Relaxed structures from a DFT study of Ru on Ta's site in LiTaO3 (R3c)

They can include metastable forms and reference structures, such as a clean host or a free molecule. Learned potentials proposed many of the starting structures, and made any amorphous part.

A periodic cell (Li38O114RuTa37, charge +2, atomic moments summing to 0.9 μB), relaxed in r2SCAN:
190
Lattice="7.706 10.3812 4.6005 12.8434 -1.483 -4.6005 -5.1374 11.8642 -4.6005" pbc="T T T"
O 8.309 8.967 -7.477
O 6.205 10.569 -7.462
O 8.616 11.635 -7.473
Li 5.102 8.889 -6.891
Li 10.28 8.87 -6.925
Li 7.728 13.369 -6.884
Ta 10.281 5.931 -6.186
Ta 2.564 10.374 -6.182
Ru 7.695 10.383 -6.242
Ta 10.275 14.836 -6.182
O 9.626 7.512 -5.261
O 6.783 9.124 -5.262
O 4.248 10.159 -5.252
O 9.202 10.226 -5.281
O 7.06 11.805 -5.261
O 12.194 3.019 -5.218
O 9.272 4.627 -5.213
O 6.794 5.721 -5.215
O 11.916 5.739 -5.21
O 4.532 7.486 -5.224
O 1.575 9.056 -5.212
O 11.792 9.085 -5.223
O -0.916 10.177 -5.218
O 1.935 11.905 -5.216
O 12.195 11.926 -5.215
O 4.127 13.5 -5.212
O 9.25 13.494 -5.245
O 6.785 14.586 -5.224
O 11.915 14.622 -5.214
O 9.626 16.358 -5.214
O 11.841 17.951 -5.214
Li 10.275 2.986 -4.566
Li 2.572 7.404 -4.568
Li 7.737 7.381 -4.566
Li 12.852 7.422 -4.571
Li 0.007 11.86 -4.566
Li 7.698 16.315 -4.568
Li 12.836 16.308 -4.563
Li 5.102 11.849 -4.549
Li 10.296 11.933 -4.534
Ta 10.258 0.038 -3.913
Ta 7.707 4.445 -3.873
Ta 12.829 4.449 -3.868
Ta 10.309 8.836 -3.853
Ta 0.007 8.909 -3.869
Ta 5.086 8.907 -3.855
Ta -2.557 13.347 -3.891
Ta 2.562 13.346 -3.874
Ta 7.724 13.391 -3.866
Ta 12.846 13.357 -3.877
Ta 10.281 17.778 -3.865
Ta 15.391 17.777 -3.892
O 6.147 7.594 -2.953
O 8.603 8.705 -2.978
O 10.894 10.425 -2.961
O 8.71 12.001 -2.976
O 8.649 -0.219 -2.916
O 5.771 1.53 -2.92
O 10.938 1.507 -2.894
O 3.566 3.126 -2.914
O 8.717 3.113 -2.92
O 13.844 3.134 -2.919
O 6.059 4.239 -2.912
O 11.189 4.229 -2.911
O 3.209 5.99 -2.925
O 8.353 5.982 -2.926
O 13.478 5.982 -2.912
O 11.253 7.547 -2.903
O 1.005 7.582 -2.911
O -1.645 8.691 -2.926
O 3.48 8.717 -2.91
O 13.749 8.683 -2.925
O 0.633 10.44 -2.909
O 5.786 10.439 -2.944
O 16.056 10.427 -2.911
O -1.597 12.023 -2.895
O 3.567 12.024 -2.918
O 13.847 12.027 -2.911
O 0.905 13.14 -2.918
O 6.066 13.127 -2.948
O 11.194 13.141 -2.926
O 16.337 13.136 -2.915
O -1.939 14.875 -2.917
O 3.207 14.88 -2.915
O 8.37 14.867 -2.911
O 13.494 14.889 -2.917
O 1.005 16.482 -2.92
O 6.148 16.471 -2.923
O 11.285 16.469 -2.906
O 16.412 16.491 -2.914
O 3.491 17.594 -2.915
O 8.629 17.582 -2.914
O 13.759 17.608 -2.908
O 10.916 19.322 -2.921
Li 7.699 1.473 -2.261
Li -0.003 5.933 -2.264
Li 5.136 5.938 -2.274
Li 15.411 5.928 -2.263
Li 7.7 10.383 -2.281
Li 12.832 10.375 -2.274
Li -0.005 14.839 -2.264
Li 5.14 14.826 -2.271
Li 15.419 14.83 -2.259
Li 7.706 19.279 -2.264
Li 10.264 5.905 -2.24
Li 2.553 10.396 -2.243
Li 10.29 14.828 -2.246
Ta -0.004 2.973 -1.581
Ta 5.136 2.971 -1.579
Ta 10.258 2.959 -1.57
Ta 2.553 7.399 -1.559
Ta 7.701 7.419 -1.584
Ta 12.874 7.406 -1.551
Ta 17.979 7.403 -1.58
Ta -0.003 11.883 -1.574
Ta 5.139 11.866 -1.577
Ta 10.271 11.857 -1.583
Ta 15.395 11.863 -1.586
Ta 2.573 16.308 -1.581
Ta 7.697 16.334 -1.558
Ta 12.855 16.306 -1.569
Ta 5.143 20.765 -1.578
O 1.92 0.052 -0.614
O 4.126 1.641 -0.601
O 1.63 2.753 -0.599
O 6.779 2.754 -0.617
O 4.492 4.496 -0.616
O 9.634 4.49 -0.612
O 1.56 6.087 -0.611
O 6.696 6.104 -0.633
O 11.842 6.095 -0.613
O 4.214 7.213 -0.621
O 9.35 7.209 -0.63
O 14.503 7.21 -0.609
O 1.928 8.945 -0.614
O 12.199 8.943 -0.623
O 17.361 8.936 -0.593
O 7.064 8.951 -0.632
O 4.131 10.549 -0.618
O 9.268 10.539 -0.632
O 14.417 10.54 -0.612
O 19.557 10.532 -0.604
O 11.918 11.644 -0.637
O 1.631 11.657 -0.607
O 6.786 11.659 -0.627
O 17.069 11.659 -0.603
O 4.501 13.402 -0.628
O 9.631 13.39 -0.63
O 14.776 13.393 -0.616
O 1.565 14.996 -0.615
O 6.705 14.993 -0.617
O 11.844 14.997 -0.609
O 4.214 16.113 -0.614
O 9.35 16.103 -0.617
O 1.923 17.852 -0.609
O 7.058 17.852 -0.613
O 4.131 19.463 -0.595
O 1.65 20.568 -0.603
Li 2.563 4.445 0.041
Li 7.701 4.452 0.034
Li 5.138 8.902 0.035
Li 10.272 8.897 0.036
Li 15.424 8.893 0.044
Li 2.572 13.347 0.034
Li 7.706 13.345 0.035
Li 12.84 13.34 0.035
Li 5.134 17.806 0.039
Ta 5.134 5.933 0.721
Ta 10.275 5.934 0.728
Ta 2.565 10.379 0.729
Ta 7.704 10.381 0.722
Ta 12.841 10.378 0.722
Ta 5.135 14.831 0.722
Ta 10.272 14.831 0.726
O 3.488 5.723 1.684
O 5.783 7.463 1.685
O 10.915 7.463 1.688
O 3.568 9.063 1.695
O 8.713 9.064 1.682
O 13.854 9.061 1.685
O 6.059 10.167 1.681
O 11.196 10.176 1.682
O 8.342 11.915 1.68
O 6.135 13.509 1.689
O 8.628 14.623 1.688
O 5.774 16.37 1.686
Li 7.711 7.421 2.329
Li 5.14 11.854 2.321
Li 10.265 11.862 2.329
Li 7.717 10.377 4.574

A periodic cell (Li38O114RuTa37, charge +3), relaxed in r2SCAN:
190
Lattice="7.706 10.3812 4.6005 12.8434 -1.483 -4.6005 -5.1374 11.8642 -4.6005" pbc="T T T"
O 8.305 8.986 -7.468
O 6.195 10.562 -7.468
O 8.613 11.603 -7.468
Li 5.091 8.899 -6.9
Li 10.294 8.858 -6.897
Li 7.724 13.384 -6.901
Ru 7.704 10.38 -6.294
Ta 10.283 5.94 -6.197
Ta 2.568 10.368 -6.197
Ta 10.259 14.835 -6.197
O 9.613 7.519 -5.275
O 6.809 9.151 -5.31
O 4.268 10.16 -5.274
O 9.217 10.225 -5.311
O 7.085 11.772 -5.309
O 9.23 13.467 -5.273
O 12.186 3.023 -5.228
O 9.27 4.631 -5.227
O 6.794 5.72 -5.219
O 11.913 5.744 -5.215
O 4.534 7.494 -5.236
O 1.581 9.056 -5.217
O 11.789 9.081 -5.236
O -0.911 10.181 -5.227
O 1.941 11.902 -5.227
O 12.195 11.923 -5.218
O 4.121 13.502 -5.219
O 6.787 14.569 -5.237
O 11.901 14.612 -5.227
O 9.616 16.346 -5.216
O 11.835 17.944 -5.229
Li 10.269 3.013 -4.596
Li 2.546 7.384 -4.583
Li 12.876 7.416 -4.582
Li 0.036 11.846 -4.597
Li 7.686 16.345 -4.583
Li 12.799 16.286 -4.598
Li 7.743 7.374 -4.531
Li 5.086 11.852 -4.535
Li 10.285 11.917 -4.534
Ta 10.242 0.055 -3.943
Ta 7.718 4.444 -3.886
Ta 12.819 4.453 -3.876
Ta 10.31 8.835 -3.863
Ta 0.011 8.915 -3.875
Ta 5.06 8.897 -3.863
Ta -2.512 13.346 -3.939
Ta 2.555 13.337 -3.887
Ta 7.739 13.411 -3.864
Ta 12.837 13.363 -3.886
Ta 15.377 17.742 -3.944
Ta 10.28 17.777 -3.876
O 6.154 7.598 -2.979
O 8.6 8.705 -2.991
O 5.802 10.442 -2.99
O 10.889 10.431 -2.978
O 8.708 11.997 -2.991
O 6.068 13.115 -2.978
O 8.649 -0.225 -2.928
O 5.768 1.531 -2.933
O 10.946 1.492 -2.891
O 3.568 3.128 -2.923
O 8.723 3.109 -2.935
O 13.838 3.133 -2.929
O 6.065 4.24 -2.914
O 11.185 4.226 -2.918
O 3.208 6.001 -2.94
O 8.354 5.981 -2.936
O 13.476 5.983 -2.922
O 11.245 7.549 -2.906
O 1.008 7.583 -2.922
O -1.641 8.694 -2.929
O 3.481 8.733 -2.902
O 13.745 8.68 -2.94
O 0.633 10.444 -2.918
O 16.055 10.426 -2.922
O -1.616 12.02 -2.891
O 3.569 12.021 -2.936
O 13.843 12.032 -2.916
O 0.897 13.136 -2.933
O 11.19 13.144 -2.935
O 16.337 13.132 -2.932
O -1.954 14.867 -2.928
O 3.205 14.872 -2.915
O 8.385 14.863 -2.905
O 13.492 14.899 -2.933
O 1.007 16.484 -2.933
O 6.157 16.465 -2.941
O 11.296 16.475 -2.921
O 16.417 16.504 -2.928
O 3.489 17.592 -2.922
O 8.628 17.579 -2.922
O 13.783 17.635 -2.889
O 10.915 19.318 -2.929
Li 7.694 1.471 -2.274
Li -0.007 5.936 -2.28
Li 15.409 5.927 -2.28
Li 5.138 5.95 -2.287
Li 7.704 10.381 -2.311
Li 12.822 10.374 -2.287
Li -0.01 14.847 -2.272
Li 5.153 14.817 -2.288
Li 15.425 14.828 -2.269
Li 7.708 19.283 -2.281
Li 10.262 5.904 -2.231
Li 2.546 10.405 -2.23
Li 10.303 14.837 -2.231
Ta -0.01 2.982 -1.592
Ta 5.149 2.988 -1.603
Ta 10.256 2.951 -1.579
Ta 2.544 7.39 -1.562
Ta 7.699 7.421 -1.595
Ta 12.874 7.409 -1.563
Ta 17.97 7.402 -1.591
Ta -0.007 11.887 -1.578
Ta 5.142 11.866 -1.595
Ta 10.269 11.858 -1.595
Ta 15.382 11.866 -1.604
Ta 2.579 16.288 -1.605
Ta 7.693 16.345 -1.563
Ta 12.863 16.307 -1.579
Ta 5.152 20.762 -1.59
O 6.683 6.106 -0.652
O 11.918 11.635 -0.653
O 4.511 13.404 -0.652
O 1.905 0.04 -0.607
O 4.134 1.628 -0.611
O 1.62 2.747 -0.6
O 6.777 2.75 -0.627
O 4.485 4.486 -0.619
O 9.638 4.485 -0.618
O 1.555 6.083 -0.617
O 11.836 6.098 -0.625
O 4.208 7.209 -0.626
O 9.343 7.202 -0.636
O 14.5 7.208 -0.617
O 1.926 8.944 -0.623
O 7.059 8.949 -0.643
O 12.2 8.942 -0.627
O 17.357 8.931 -0.599
O 9.267 10.54 -0.642
O 14.419 10.542 -0.619
O 19.557 10.532 -0.609
O 4.127 10.553 -0.636
O 1.629 11.655 -0.617
O 6.785 11.657 -0.642
O 17.068 11.67 -0.611
O 9.639 13.392 -0.636
O 14.776 13.397 -0.628
O 1.556 15 -0.629
O 6.701 14.996 -0.628
O 11.844 15.007 -0.617
O 4.207 16.118 -0.619
O 9.348 16.102 -0.626
O 1.906 17.846 -0.61
O 7.055 17.855 -0.617
O 4.133 19.467 -0.6
O 1.647 20.575 -0.606
Li 2.549 4.443 0.037
Li 7.695 4.457 0.009
Li 5.136 8.902 0.017
Li 10.269 8.899 0.017
Li 15.422 8.887 0.037
Li 2.576 13.35 0.014
Li 7.705 13.345 0.018
Li 12.839 13.337 0.014
Li 5.14 17.813 0.038
Ta 5.13 5.932 0.711
Ta 10.275 5.93 0.717
Ta 2.563 10.38 0.718
Ta 7.704 10.382 0.708
Ta 12.843 10.378 0.711
Ta 5.136 14.835 0.711
Ta 10.272 14.834 0.717
O 3.482 5.712 1.678
O 5.781 7.457 1.68
O 10.913 7.459 1.684
O 3.568 9.064 1.684
O 8.716 9.069 1.672
O 13.86 9.061 1.676
O 6.06 10.163 1.673
O 11.199 10.179 1.682
O 8.335 11.915 1.672
O 6.133 13.511 1.679
O 8.63 14.623 1.684
O 5.771 16.374 1.677
Li 7.714 7.423 2.252
Li 5.137 11.854 2.259
Li 10.26 11.869 2.267
Li 7.704 10.383 4.426

A periodic cell (Li16O48RuTa15, charge +3), relaxed in HSE06:
80
Lattice="5.1374 -8.8982 0 -5.1374 -8.8982 0 -5.1374 -2.9661 -9.201" pbc="T T T"
Li -7.679 -16.253 -9.16
Li -2.653 -16.346 -9.163
Li -5.109 -11.921 -9.152
Ta -5.142 -14.837 -8.5
Ta -7.74 -10.404 -8.463
Ta -2.569 -10.375 -8.49
Ta -5.18 -5.973 -8.521
O -4.23 -19.552 -7.482
O -4.111 -16.116 -7.52
O -6.768 -15.084 -7.527
O -1.62 -15.004 -7.466
O -4.548 -13.297 -7.527
O -6.741 -11.697 -7.473
O -1.49 -11.681 -7.459
O -4.176 -10.629 -7.504
O -7.108 -8.857 -7.512
O -1.925 -8.886 -7.476
O -4.127 -7.19 -7.501
O -4.582 -4.336 -7.447
Li -5.107 -17.746 -6.95
Li -7.646 -13.423 -6.929
Li -2.673 -13.38 -6.924
Li -5.143 -8.91 -6.842
Ta -2.557 -16.332 -6.186
Ta -5.149 -11.86 -6.186
Ru -0.018 -11.918 -6.229
Ta -2.575 -7.436 -6.185
O -0.61 -10.521 -5.363
O -0.885 -13.098 -5.301
O -3.663 -3.114 -5.341
O -3.623 -17.628 -5.229
O -3.164 -14.768 -5.206
O -6.18 -13.162 -5.198
O -3.487 -12.133 -5.231
O -5.751 -10.337 -5.221
O -3.586 -8.712 -5.216
O -0.928 -7.673 -5.203
O -6.08 -7.649 -5.212
O -3.171 -5.842 -5.244
Li -5.136 -14.838 -4.768
Li -2.524 -19.183 -4.518
Li -2.693 -10.407 -4.52
Li -5.062 -6.045 -4.517
Ta -5.143 -8.905 -3.875
Ta -2.708 -13.378 -3.811
Ta 0.043 -8.789 -3.82
Ta -2.493 -4.562 -3.813
O 0.917 -13.56 -2.991
O -1.938 -11.821 -2.986
O 1.001 -10.218 -2.976
O -1.613 -9.141 -2.962
O -1.971 -2.938 -2.958
O -1.644 -18.032 -2.925
O -1.572 -14.633 -2.941
O -4.122 -10.206 -2.919
O -4.52 -7.362 -2.93
O -4.265 -13.539 -2.845
O 0.677 -7.353 -2.848
O -1.571 -5.822 -2.843
Li -2.486 -16.341 -2.305
Li -0.01 -11.872 -2.325
Li -5.174 -11.794 -2.324
Li -2.632 -7.494 -2.279
Ta -0.006 -14.817 -1.593
Ta -2.551 -10.399 -1.592
Ta 2.546 -10.402 -1.591
Ta -0.006 -5.967 -1.471
O -1.017 -16.132 -0.627
O -0.631 -13.296 -0.637
O -3.58 -11.661 -0.586
O 1.562 -11.703 -0.628
O -0.927 -10.603 -0.632
O 1.962 -8.868 -0.599
O -3.174 -8.849 -0.641
O -3.527 -6.166 -0.602
O -0.67 -4.419 -0.554
O -0.937 -1.708 -0.627
O -0.983 -7.263 -0.547
O 1.635 -6.12 -0.541
Li -5.132 -8.896 -0.199

A periodic cell (Li16O48RuTa15, charge +2, net moment 1 μB), relaxed in HSE06:
80
Lattice="5.1374 -8.8982 0 -5.1374 -8.8982 0 -5.1374 -2.9661 -9.201" pbc="T T T"
Li -7.68 -16.258 -9.169
Li -2.597 -16.321 -9.154
Li -5.113 -11.9 -9.159
Ta -5.133 -14.837 -8.494
Ta -7.741 -10.391 -8.457
Ta -2.554 -10.369 -8.497
Ta -5.148 -5.919 -8.464
O -4.225 -19.499 -7.478
O -4.119 -16.122 -7.514
O -6.767 -15.074 -7.531
O -1.639 -15.028 -7.501
O -4.53 -13.299 -7.521
O -6.728 -11.685 -7.481
O -1.462 -11.671 -7.472
O -4.162 -10.627 -7.507
O -7.088 -8.85 -7.513
O -1.922 -8.88 -7.483
O -4.125 -7.22 -7.501
O -4.557 -4.379 -7.477
Li -7.69 -13.401 -6.967
Li -5.109 -17.763 -6.909
Li -2.628 -13.37 -6.905
Li -5.137 -8.907 -6.853
Ta -2.55 -16.326 -6.188
Ta -5.146 -11.859 -6.188
Ru -0.028 -11.862 -6.2
Ta -2.573 -7.427 -6.191
O -3.671 -3.107 -5.357
O -0.928 -13.084 -5.26
O -0.669 -10.475 -5.288
O -3.607 -17.616 -5.224
O -3.151 -14.761 -5.215
O -6.179 -13.156 -5.201
O -3.494 -12.113 -5.223
O -5.746 -10.329 -5.224
O -3.573 -8.71 -5.211
O -0.926 -7.659 -5.206
O -6.069 -7.637 -5.213
O -3.171 -5.842 -5.243
Li -5.109 -14.836 -4.686
Li -5.088 -5.988 -4.564
Li -2.519 -19.173 -4.519
Li -2.634 -10.403 -4.535
Ta -5.129 -8.897 -3.873
Ta -2.652 -13.354 -3.833
Ta 0.033 -8.81 -3.834
Ta -2.494 -4.558 -3.823
O 0.928 -13.552 -2.985
O 1.007 -10.216 -2.975
O -1.967 -2.932 -2.97
O -1.638 -18.023 -2.929
O -1.555 -14.632 -2.939
O -4.237 -13.558 -2.878
O -1.948 -11.816 -2.937
O -4.125 -10.2 -2.908
O -1.615 -9.129 -2.944
O -4.502 -7.355 -2.93
O 0.668 -7.359 -2.868
O -1.563 -5.816 -2.857
Li -2.503 -16.33 -2.306
Li -0.006 -11.865 -2.315
Li -2.606 -7.484 -2.253
Li -0.016 -2.925 -2.28
Ta 0.008 -14.819 -1.592
Ta -2.552 -10.391 -1.577
Ta 2.562 -10.399 -1.592
Ta 0.007 -5.939 -1.473
O -0.996 -16.132 -0.623
O -0.62 -13.295 -0.638
O -3.575 -11.663 -0.587
O 1.565 -11.695 -0.629
O -0.925 -10.594 -0.619
O 1.971 -8.864 -0.603
O -3.175 -8.838 -0.63
O -0.976 -7.248 -0.557
O -3.505 -6.149 -0.61
O 1.661 -6.125 -0.561
O -0.64 -4.41 -0.582
O -0.937 -1.716 -0.633
Li -5.117 -8.912 -0.055

A periodic cell (Li16O48RuTa15, charge +1, net moment 2 μB), relaxed in HSE06:
80
Lattice="5.1374 -8.8982 0 -5.1374 -8.8982 0 -5.1374 -2.9661 -9.201" pbc="T T T"
Li -7.69 -16.291 -9.176
Li -2.58 -16.318 -9.171
Li -10.255 -11.86 -9.181
Li -5.124 -11.877 -9.172
Ta -5.134 -14.831 -8.486
Ta -7.721 -10.385 -8.464
Ta -2.552 -10.397 -8.477
Ta -5.148 -5.914 -8.467
O -4.193 -19.501 -7.478
O -4.121 -16.128 -7.518
O -6.769 -15.062 -7.526
O -1.639 -15.037 -7.513
O -4.514 -13.3 -7.52
O -6.707 -11.69 -7.508
O -1.515 -11.684 -7.478
O -4.184 -10.616 -7.514
O -1.934 -8.869 -7.505
O -7.076 -8.845 -7.518
O -4.127 -7.218 -7.508
O -4.556 -4.371 -7.478
Li -5.121 -17.791 -6.901
Li -7.712 -13.371 -6.933
Li -2.563 -13.348 -6.873
Li -5.135 -8.903 -6.869
Ta -2.558 -16.32 -6.186
Ta -5.142 -11.864 -6.185
Ru -0.007 -11.849 -6.19
Ta -2.572 -7.428 -6.192
O -0.648 -10.443 -5.268
O -3.621 -3.157 -5.264
O -3.597 -17.621 -5.227
O -3.164 -14.771 -5.222
O -6.186 -13.155 -5.219
O -0.959 -13.116 -5.21
O -3.514 -12.097 -5.208
O -5.755 -10.327 -5.23
O -3.574 -8.717 -5.218
O -0.927 -7.663 -5.219
O -6.068 -7.633 -5.216
O -3.179 -5.866 -5.236
Li -2.556 -19.241 -4.585
Li -5.12 -14.824 -4.612
Li -2.611 -10.399 -4.555
Li -5.12 -5.934 -4.591
Ta -2.587 -13.346 -3.869
Ta -5.137 -8.896 -3.876
Ta 0.023 -8.843 -3.855
Ta -2.541 -4.52 -3.848
O 1.004 -10.219 -2.962
O -1.958 -2.924 -2.96
O -1.641 -18.017 -2.927
O -1.552 -14.647 -2.926
O -4.203 -13.573 -2.901
O 0.939 -13.567 -2.93
O -1.946 -11.814 -2.921
O -4.129 -10.2 -2.911
O -1.625 -9.128 -2.948
O -4.502 -7.367 -2.92
O 0.645 -7.371 -2.893
O -1.555 -5.778 -2.888
Li -2.537 -16.322 -2.285
Li -5.139 -11.853 -2.295
Li -0.005 -11.872 -2.297
Li -2.58 -7.446 -2.266
Ta 0.002 -14.832 -1.581
Ta -2.561 -10.385 -1.578
Ta 2.569 -10.395 -1.594
Ta 0.017 -5.926 -1.516
O -1 -16.144 -0.613
O -0.622 -13.299 -0.628
O -3.574 -11.664 -0.589
O 1.565 -11.692 -0.63
O -0.925 -10.593 -0.621
O 1.959 -8.863 -0.616
O -3.182 -8.84 -0.626
O -0.988 -7.233 -0.592
O -3.506 -6.152 -0.604
O 1.653 -6.147 -0.585
O -0.623 -4.395 -0.601
O -0.934 -1.701 -0.623

A periodic cell (Li16O48RuTa15, net moment 3 μB), relaxed in HSE06:
80
Lattice="5.1374 -8.8982 0 -5.1374 -8.8982 0 -5.1374 -2.9661 -9.201" pbc="T T T"
Li -5.131 -11.863 -9.184
Li -7.697 -7.419 -9.181
Li -2.565 -7.414 -9.182
Li 0.007 -11.863 -9.135
Ta -5.138 -14.833 -8.48
Ta -7.712 -10.387 -8.476
Ta -2.563 -10.388 -8.474
Ta -5.138 -5.928 -8.475
O -4.193 -19.522 -7.479
O -4.133 -16.136 -7.509
O -6.771 -15.045 -7.516
O -1.635 -15.047 -7.52
O -4.505 -13.303 -7.518
O -6.699 -11.688 -7.515
O -1.546 -11.667 -7.475
O -4.201 -10.6 -7.517
O -7.077 -8.852 -7.52
O -1.936 -8.852 -7.521
O -4.13 -7.236 -7.513
O -4.532 -4.401 -7.479
Li -2.535 -13.336 -6.872
Li -5.137 -8.901 -6.878
Li 0 -8.934 -6.871
Li -2.596 -4.433 -6.872
Ta -2.563 -16.32 -6.185
Ta -5.136 -11.866 -6.185
Ru 0.003 -11.868 -6.22
Ta -2.569 -7.422 -6.186
O -3.571 -17.619 -5.214
O -3.174 -14.776 -5.225
O -6.157 -13.16 -5.219
O -0.975 -13.127 -5.221
O -3.505 -12.081 -5.212
O -0.602 -10.382 -5.225
O -5.761 -10.332 -5.224
O -3.571 -8.724 -5.217
O -0.933 -7.65 -5.218
O -6.068 -7.63 -5.216
O -3.189 -5.887 -5.221
O -3.554 -3.178 -5.221
Li -2.554 -10.401 -4.609
Li 2.557 -10.379 -4.603
Li -5.122 -5.915 -4.615
Li 0.009 -5.935 -4.572
Ta -2.556 -13.339 -3.889
Ta -5.137 -8.9 -3.878
Ta 0 -8.917 -3.888
Ta -2.585 -4.447 -3.888
O -1.634 -18.01 -2.916
O -1.556 -14.652 -2.922
O -4.189 -13.568 -2.919
O 0.933 -13.566 -2.914
O -1.94 -11.816 -2.915
O -4.134 -10.205 -2.909
O 1.009 -10.202 -2.907
O -1.636 -9.12 -2.926
O -4.503 -7.371 -2.916
O 0.621 -7.377 -2.923
O -1.565 -5.74 -2.914
O -1.944 -2.914 -2.932
Li 0 -11.867 -2.291
Li -2.561 -7.413 -2.287
Li 2.561 -7.417 -2.296
Li 0.005 -2.976 -2.293
Ta -0.003 -14.837 -1.581
Ta -2.566 -10.381 -1.581
Ta 2.575 -10.389 -1.581
Ta 0.004 -5.936 -1.58
O -1.001 -16.141 -0.608
O -0.624 -13.302 -0.621
O -3.57 -11.677 -0.599
O 1.569 -11.689 -0.615
O -0.932 -10.595 -0.614
O -3.194 -8.85 -0.615
O 1.956 -8.858 -0.607
O -1.008 -7.235 -0.612
O -3.512 -6.153 -0.599
O 1.635 -6.154 -0.61
O -0.618 -4.4 -0.618
O -0.929 -1.697 -0.609

A periodic cell (Li16O48RuTa15, charge -1, net moment 2 μB), relaxed in HSE06:
80
Lattice="5.1374 -8.8982 0 -5.1374 -8.8982 0 -5.1374 -2.9661 -9.201" pbc="T T T"
Li -5.137 -11.848 -9.192
Li -7.677 -7.416 -9.182
Li -2.574 -7.423 -9.189
Li 0.02 -11.869 -9.108
Ta -5.138 -14.834 -8.473
Ta -7.708 -10.377 -8.485
Ta -2.557 -10.389 -8.474
Ta -5.128 -5.932 -8.48
O -4.178 -19.493 -7.511
O -4.142 -16.145 -7.509
O -1.643 -15.055 -7.529
O -6.774 -15.037 -7.516
O -4.497 -13.307 -7.514
O -6.691 -11.683 -7.52
O -1.534 -11.663 -7.477
O -4.195 -10.599 -7.514
O -7.065 -8.845 -7.519
O -1.933 -8.849 -7.522
O -4.128 -7.257 -7.519
O -4.526 -4.438 -7.494
Li -2.499 -13.337 -6.852
Li -5.137 -8.902 -6.885
Li -2.613 -4.412 -6.874
Li -0.003 -8.955 -6.846
Ta -2.569 -16.316 -6.183
Ta -5.135 -11.872 -6.182
Ru 0.021 -11.856 -6.25
Ta -2.566 -7.415 -6.182
O -3.558 -17.615 -5.208
O -3.198 -14.79 -5.224
O -6.154 -13.163 -5.223
O -1.019 -13.152 -5.176
O -3.518 -12.072 -5.203
O -5.765 -10.333 -5.224
O -0.622 -10.319 -5.184
O -3.567 -8.723 -5.214
O -6.066 -7.625 -5.215
O -0.941 -7.617 -5.214
O -3.204 -5.89 -5.222
O -3.546 -3.184 -5.216
Li 0 -14.796 -4.625
Li -2.538 -10.405 -4.6
Li 2.542 -10.385 -4.61
Li 0.01 -5.93 -4.546
Ta -2.501 -13.349 -3.925
Ta -0.031 -8.958 -3.924
Ta -5.138 -8.9 -3.881
Ta -2.598 -4.428 -3.905
O -1.632 -18.005 -2.914
O -1.56 -14.671 -2.898
O -4.189 -13.573 -2.927
O 0.93 -13.565 -2.909
O -1.953 -11.821 -2.889
O -4.141 -10.205 -2.908
O 1.011 -10.199 -2.898
O -1.65 -9.111 -2.901
O -4.498 -7.374 -2.915
O 0.612 -7.378 -2.928
O -1.577 -5.734 -2.927
O -1.94 -2.912 -2.927
Li -0.006 -11.864 -2.299
Li -2.548 -7.402 -2.276
Li 2.536 -7.419 -2.294
Li 0.013 -2.998 -2.29
Ta -0.004 -14.841 -1.581
Ta -2.566 -10.378 -1.581
Ta 2.574 -10.387 -1.583
Ta 0.019 -5.936 -1.625
O -0.99 -16.145 -0.601
O -0.624 -13.305 -0.616
O -3.571 -11.684 -0.604
O 1.569 -11.69 -0.613
O -0.932 -10.595 -0.607
O -3.199 -8.852 -0.613
O 1.957 -8.861 -0.602
O -1.005 -7.232 -0.626
O 1.643 -6.163 -0.612
O -3.501 -6.141 -0.613
O -0.62 -4.408 -0.631
O -0.932 -1.699 -0.612

A periodic cell (Li16O48RuTa15, charge -2, net moment 1 μB), relaxed in HSE06:
80
Lattice="5.1374 -8.8982 0 -5.1374 -8.8982 0 -5.1374 -2.9661 -9.201" pbc="T T T"
Li -7.664 -7.41 -9.19
Li -2.579 -7.44 -9.19
Li 0.009 -11.874 -9.053
Ta -5.139 -14.83 -8.474
Ta -7.706 -10.376 -8.487
Ta -2.57 -10.383 -8.478
Ta -5.12 -5.936 -8.486
O -4.17 -19.493 -7.529
O -4.145 -16.141 -7.506
O -1.642 -15.056 -7.525
O -6.773 -15.028 -7.514
O -4.492 -13.303 -7.516
O -6.692 -11.684 -7.515
O -1.583 -11.65 -7.504
O -4.214 -10.586 -7.518
O -7.063 -8.844 -7.516
O -1.927 -8.839 -7.524
O -4.125 -7.273 -7.518
O -4.505 -4.473 -7.525
Li -2.455 -13.325 -6.855
Li -5.138 -8.898 -6.902
Li -0.017 -9.003 -6.832
Li -2.648 -4.383 -6.836
Ru 0.014 -11.865 -6.278
Ta -2.57 -16.313 -6.186
Ta -5.13 -11.87 -6.182
Ta -2.567 -7.411 -6.183
O -3.553 -17.611 -5.205
O -3.207 -14.789 -5.222
O -6.12 -13.174 -5.216
O -1.039 -13.164 -5.171
O -3.511 -12.056 -5.204
O -5.767 -10.33 -5.219
O -3.563 -8.725 -5.209
O -6.064 -7.618 -5.212
O -0.937 -7.598 -5.21
O -3.204 -5.899 -5.217
O -3.464 -3.198 -5.179
O -0.621 -10.282 -5.143
Li 0.01 -14.776 -4.645
Li -2.52 -10.404 -4.619
Li 2.522 -10.389 -4.619
Li 0.003 -5.929 -4.521
Ta -2.494 -13.345 -3.927
Ta -0.045 -8.961 -3.929
Ta -5.138 -8.897 -3.882
Ta -2.608 -4.38 -3.924
O -1.628 -17.993 -2.91
O -1.56 -14.669 -2.892
O -4.19 -13.556 -2.929
O 0.933 -13.561 -2.902
O -1.943 -11.811 -2.894
O -4.146 -10.203 -2.904
O 1.017 -10.191 -2.884
O -1.655 -9.092 -2.879
O -4.494 -7.374 -2.912
O 0.63 -7.359 -2.926
O -1.564 -5.739 -2.935
O -1.915 -2.907 -2.896
Li 0 -11.856 -2.321
Li -2.537 -7.375 -2.284
Li 2.521 -7.406 -2.28
Li 0.016 -3.001 -2.278
Ta 0 -14.837 -1.583
Ta -2.566 -10.376 -1.585
Ta 2.575 -10.384 -1.582
Ta 0.007 -5.931 -1.649
O -0.989 -16.137 -0.602
O -0.622 -13.301 -0.613
O -3.566 -11.698 -0.619
O 1.571 -11.684 -0.604
O -0.933 -10.59 -0.603
O -3.203 -8.861 -0.605
O 1.947 -8.85 -0.612
O -1.009 -7.236 -0.63
O -3.498 -6.136 -0.614
O 1.637 -6.149 -0.623
O -0.63 -4.407 -0.637
O -0.933 -1.691 -0.606
Li -0.004 -8.868 -0.001
